Relaxed structures: Ti5Sn3

In Ti5Sn3, every Ti atom was replaced by Sc, Zr or La. Each began in the structure of Ti5Sn3, and the atoms and the lattice relaxed within its symmetry.

Ti5Sn3 (P63/mcm), relaxed in BLYP (VASP):
{"group": "P6_3/mcm", "cell": {"a": 8.199, "c": 5.537}, "sites": [["Sn", "6g", 0, 0.3887, 0.75], ["Ti", "4d", "1/3", "2/3", 0], ["Ti", "6g", 0, 0.2442, 0.25]]}

Ti5Sn3 (P63/mcm), relaxed in PW91 (SIESTA):
{"group": "P6_3/mcm", "cell": {"a": 8.104, "c": 5.462}, "sites": [["Sn", "6g", 0, 0.3912, 0.75], ["Ti", "4d", "1/3", "2/3", 0], ["Ti", "6g", 0, 0.2428, 0.25]]}

Sc5Sn3 (P63/mcm), relaxed in PBEsol (GPAW):
{"group": "P6_3/mcm", "cell": {"a": 8.343, "c": 6.002}, "sites": [["Sc", "4d", "1/3", "2/3", 0], ["Sc", "6g", 0, 0.2365, 0.25], ["Sn", "6g", 0, 0.395, 0.75]]}

Sc5Sn3 (P63/mcm), relaxed in PW91 (SIESTA):
{"group": "P6_3/mcm", "cell": {"a": 8.464, "c": 6.106}, "sites": [["Sc", "4d", "1/3", "2/3", 0], ["Sc", "6g", 0, 0.2365, 0.25], ["Sn", "6g", 0, 0.394, 0.75]]}

Zr5Sn3 (P63/mcm), relaxed in PBEsol (GPAW):
{"group": "P6_3/mcm", "cell": {"a": 8.426, "c": 5.724}, "sites": [["Sn", "6g", 0, 0.392, 0.75], ["Zr", "4d", "1/3", "2/3", 0], ["Zr", "6g", 0, 0.2473, 0.25]]}

Zr5Sn3 (P63/mcm), relaxed in BLYP (VASP):
{"group": "P6_3/mcm", "cell": {"a": 8.667, "c": 5.909}, "sites": [["Sn", "6g", 0, 0.3891, 0.75], ["Zr", "4d", "1/3", "2/3", 0], ["Zr", "6g", 0, 0.2485, 0.25]]}

Zr5Sn3 (P63/mcm), relaxed in PW91 (SIESTA):
{"group": "P6_3/mcm", "cell": {"a": 8.555, "c": 5.822}, "sites": [["Sn", "6g", 0, 0.3911, 0.75], ["Zr", "4d", "1/3", "2/3", 0], ["Zr", "6g", 0, 0.2471, 0.25]]}

Sc5Sn3 (P63/mcm), held on the lattice of Ti5Sn3, relaxed in PBEsol (GPAW):
{"group": "P6_3/mcm", "cell": {"a": 7.971, "c": 5.369}, "sites": [["Sc", "4d", "1/3", "2/3", 0], ["Sc", "6g", 0, 0.2306, 0.25], ["Sn", "6g", 0, 0.3957, 0.75]]}

Sc5Sn3 (P63/mcm), held on the lattice of Ti5Sn3, relaxed in PW91 (SIESTA):
{"group": "P6_3/mcm", "cell": {"a": 8.104, "c": 5.461}, "sites": [["Sc", "4d", "1/3", "2/3", 0], ["Sc", "6g", 0, 0.2304, 0.25], ["Sn", "6g", 0, 0.395, 0.75]]}
